Relaxed structures: In4NP3

In In4NP3, a fraction x of the In atoms was replaced by Al. Every composition used one cell of 8 atoms with 4 of these sites, and the atoms and the lattice relaxed.

In4NP3 (Cm), relaxed in SOGGA (VASP):
{"group": "Cm", "cell": {"a": 13.228, "b": 3.982, "c": 6.9, "beta": 100.55}, "sites": [["In", "2a", 0.0552, 0.5, 0.1873], ["In", "2a", 0.0864, 0, 0.6937], ["In", "2a", 0.3013, 0.5, 0.9029], ["In", "2a", 0.3075, 0, 0.4697], ["N", "2a", 0.2528, 0, 0.7518], ["P", "2a", 0.0027, 0.5, 0.5137], ["P", "2a", 0.249, 0.5, 0.2484], ["P", "2a", 0.4952, 0.5, 0.9825]]}

In4NP3 (Cm), relaxed in r2SCAN+SOC (our DFT code):
{"group": "Cm", "cell": {"a": 13.321, "b": 4.013, "c": 6.955, "beta": 100.47}, "sites": [["In", "2a", 0.0553, 0.5, 0.1873], ["In", "2a", 0.086, 0, 0.694], ["In", "2a", 0.3014, 0.5, 0.9029], ["In", "2a", 0.3077, 0, 0.4694], ["N", "2a", 0.2523, 0, 0.7506], ["P", "2a", 0.0032, 0.5, 0.5135], ["P", "2a", 0.2489, 0.5, 0.2486], ["P", "2a", 0.4952, 0.5, 0.9836]]}

In4NP3 (Cm), relaxed in PBE0 (our DFT code):
{"group": "Cm", "cell": {"a": 13.285, "b": 4.009, "c": 6.93, "beta": 100.5}, "sites": [["In", "2a", 0.0549, 0.5, 0.1867], ["In", "2a", 0.0859, 0, 0.693], ["In", "2a", 0.3018, 0.5, 0.904], ["In", "2a", 0.3078, 0, 0.4693], ["N", "2a", 0.2523, 0, 0.7506], ["P", "2a", 0.0033, 0.5, 0.5137], ["P", "2a", 0.2488, 0.5, 0.249], ["P", "2a", 0.4953, 0.5, 0.9837]]}

AlIn3NP3 (Cm), relaxed in r2SCAN (our DFT code):
{"group": "Cm", "cell": {"a": 12.841, "b": 3.949, "c": 6.841, "beta": 100.68}, "sites": [["Al", "2a", 0.4107, 0.5, 0.3061], ["In", "2a", 0.1893, 0.5, 0.5246], ["In", "2a", 0.2039, 0, 0.1014], ["In", "2a", 0.4475, 0, 0.8132], ["N", "2a", 0.262, 0.5, 0.2543], ["P", "2a", 0.0027, 0, 0.0343], ["P", "2a", 0.2475, 0, 0.749], ["P", "2a", 0.4864, 0, 0.467]]}

AlIn3NP3 (Cm), relaxed in PBEsol (our DFT code):
{"group": "Cm", "cell": {"a": 12.809, "b": 3.934, "c": 6.811, "beta": 100.72}, "sites": [["Al", "2a", 0.4103, 0.5, 0.3061], ["In", "2a", 0.1895, 0.5, 0.5247], ["In", "2a", 0.2038, 0, 0.1018], ["In", "2a", 0.4478, 0, 0.8129], ["N", "2a", 0.261, 0.5, 0.2538], ["P", "2a", 0.0028, 0, 0.0346], ["P", "2a", 0.2479, 0, 0.7495], ["P", "2a", 0.487, 0, 0.4667]]}

AlIn3NP3 (Cm), relaxed in PBE0 (our DFT code):
{"group": "Cm", "cell": {"a": 12.818, "b": 3.936, "c": 6.83, "beta": 100.6}, "sites": [["Al", "2a", 0.4103, 0.5, 0.3059], ["In", "2a", 0.1895, 0.5, 0.525], ["In", "2a", 0.2037, 0, 0.1011], ["In", "2a", 0.4476, 0, 0.813], ["N", "2a", 0.2615, 0.5, 0.2544], ["P", "2a", 0.0028, 0, 0.034], ["P", "2a", 0.2478, 0, 0.7493], ["P", "2a", 0.4868, 0, 0.4673]]}

Al2In2NP3 (Cm), relaxed in r2SCAN (our DFT code):
{"group": "Cm", "cell": {"a": 12.933, "b": 3.777, "c": 6.661, "beta": 100.97}, "sites": [["Al", "2a", 0.0541, 0.5, 0.1806], ["Al", "2a", 0.3018, 0.5, 0.9005], ["In", "2a", 0.0894, 0, 0.7106], ["In", "2a", 0.3083, 0, 0.4654], ["N", "2a", 0.2633, 0, 0.7761], ["P", "2a", 0.0075, 0.5, 0.4975], ["P", "2a", 0.2386, 0.5, 0.2225], ["P", "2a", 0.4871, 0.5, 0.9969]]}

Al2In2NP3 (Cm), relaxed in PBEsol (our DFT code):
{"group": "Cm", "cell": {"a": 12.901, "b": 3.766, "c": 6.636, "beta": 101.06}, "sites": [["Al", "2a", 0.0543, 0.5, 0.181], ["Al", "2a", 0.301, 0.5, 0.8981], ["In", "2a", 0.0897, 0, 0.7117], ["In", "2a", 0.3083, 0, 0.4659], ["N", "2a", 0.2634, 0, 0.7761], ["P", "2a", 0.0073, 0.5, 0.4986], ["P", "2a", 0.2391, 0.5, 0.2224], ["P", "2a", 0.4867, 0.5, 0.9962]]}

Al2In2NP3 (Cm), relaxed in SOGGA (VASP):
{"group": "Cm", "cell": {"a": 12.877, "b": 3.755, "c": 6.612, "beta": 101.17}, "sites": [["Al", "2a", 0.0545, 0.5, 0.1812], ["Al", "2a", 0.3006, 0.5, 0.8969], ["In", "2a", 0.09, 0, 0.7129], ["In", "2a", 0.3085, 0, 0.4659], ["N", "2a", 0.2636, 0, 0.7762], ["P", "2a", 0.0072, 0.5, 0.4992], ["P", "2a", 0.2393, 0.5, 0.2219], ["P", "2a", 0.4863, 0.5, 0.9958]]}

Al2In2NP3 (Cm), relaxed in r2SCAN+SOC (our DFT code):
{"group": "Cm", "cell": {"a": 12.931, "b": 3.776, "c": 6.66, "beta": 100.97}, "sites": [["Al", "2a", 0.0541, 0.5, 0.1806], ["Al", "2a", 0.3017, 0.5, 0.9005], ["In", "2a", 0.0893, 0, 0.7105], ["In", "2a", 0.3084, 0, 0.4654], ["N", "2a", 0.2633, 0, 0.7761], ["P", "2a", 0.0075, 0.5, 0.4975], ["P", "2a", 0.2386, 0.5, 0.2226], ["P", "2a", 0.4871, 0.5, 0.9968]]}

Al2In2NP3 (Cm), relaxed in PBE0 (our DFT code):
{"group": "Cm", "cell": {"a": 12.915, "b": 3.768, "c": 6.649, "beta": 100.97}, "sites": [["Al", "2a", 0.0542, 0.5, 0.181], ["Al", "2a", 0.3017, 0.5, 0.9002], ["In", "2a", 0.0895, 0, 0.7107], ["In", "2a", 0.3084, 0, 0.4657], ["N", "2a", 0.2628, 0, 0.7747], ["P", "2a", 0.0073, 0.5, 0.4981], ["P", "2a", 0.2388, 0.5, 0.2231], ["P", "2a", 0.4872, 0.5, 0.9965]]}

Al3InNP3 (Cm), relaxed in r2SCAN (our DFT code):
{"group": "Cm", "cell": {"a": 12.368, "b": 3.8, "c": 6.519, "beta": 99.85}, "sites": [["Al", "2a", 0.1954, 0.5, 0.5243], ["Al", "2a", 0.4127, 0.5, 0.3152], ["Al", "2a", 0.443, 0, 0.8061], ["In", "2a", 0.1988, 0, 0.0995], ["N", "2a", 0.2579, 0.5, 0.2781], ["P", "2a", 0.251, 0, 0.7333], ["P", "2a", 0.4919, 0.5, 0.0101], ["P", "2a", 0.4993, 0, 0.4834]]}

Al3InNP3 (Cm), relaxed in PBEsol (our DFT code):
{"group": "Cm", "cell": {"a": 12.353, "b": 3.792, "c": 6.502, "beta": 99.97}, "sites": [["Al", "2a", 0.1954, 0.5, 0.5242], ["Al", "2a", 0.4123, 0.5, 0.3152], ["Al", "2a", 0.4435, 0, 0.8061], ["In", "2a", 0.1988, 0, 0.0999], ["N", "2a", 0.2572, 0.5, 0.2765], ["P", "2a", 0.251, 0, 0.7343], ["P", "2a", 0.4922, 0.5, 0.0111], ["P", "2a", 0.4996, 0, 0.4827]]}

Al3InNP3 (Cm), relaxed in PBE0 (our DFT code):
{"group": "Cm", "cell": {"a": 12.353, "b": 3.789, "c": 6.509, "beta": 99.81}, "sites": [["Al", "2a", 0.1956, 0.5, 0.524], ["Al", "2a", 0.4123, 0.5, 0.3153], ["Al", "2a", 0.4431, 0, 0.8063], ["In", "2a", 0.1988, 0, 0.0996], ["N", "2a", 0.2574, 0.5, 0.2768], ["P", "2a", 0.2511, 0, 0.7339], ["P", "2a", 0.4923, 0.5, 0.0108], ["P", "2a", 0.4994, 0, 0.4834]]}

Al4NP3 (Cm), relaxed in SOGGA (VASP):
{"group": "Cm", "cell": {"a": 12.17, "b": 3.662, "c": 6.332, "beta": 100.99}, "sites": [["Al", "2a", 0.0548, 0.5, 0.1867], ["Al", "2a", 0.0918, 0, 0.6962], ["Al", "2a", 0.2978, 0.5, 0.8925], ["Al", "2a", 0.3062, 0, 0.4809], ["N", "2a", 0.2515, 0, 0.7497], ["P", "2a", 0.0038, 0.5, 0.5171], ["P", "2a", 0.2509, 0.5, 0.2494], ["P", "2a", 0.4931, 0.5, 0.9775]]}

Al4NP3 (Cm), relaxed in r2SCAN+SOC (our DFT code):
{"group": "Cm", "cell": {"a": 12.197, "b": 3.675, "c": 6.365, "beta": 100.67}, "sites": [["Al", "2a", 0.055, 0.5, 0.187], ["Al", "2a", 0.091, 0, 0.6956], ["Al", "2a", 0.2988, 0.5, 0.8947], ["Al", "2a", 0.3063, 0, 0.4792], ["N", "2a", 0.2506, 0, 0.7472], ["P", "2a", 0.0042, 0.5, 0.5165], ["P", "2a", 0.2502, 0.5, 0.2498], ["P", "2a", 0.4938, 0.5, 0.98]]}

Al4NP3 (Cm), relaxed in PBE0 (our DFT code):
{"group": "Cm", "cell": {"a": 12.186, "b": 3.666, "c": 6.358, "beta": 100.66}, "sites": [["Al", "2a", 0.0549, 0.5, 0.1871], ["Al", "2a", 0.0913, 0, 0.6957], ["Al", "2a", 0.2988, 0.5, 0.8943], ["Al", "2a", 0.3062, 0, 0.4796], ["N", "2a", 0.2508, 0, 0.7475], ["P", "2a", 0.004, 0.5, 0.5165], ["P", "2a", 0.2501, 0.5, 0.2497], ["P", "2a", 0.4938, 0.5, 0.9795]]}
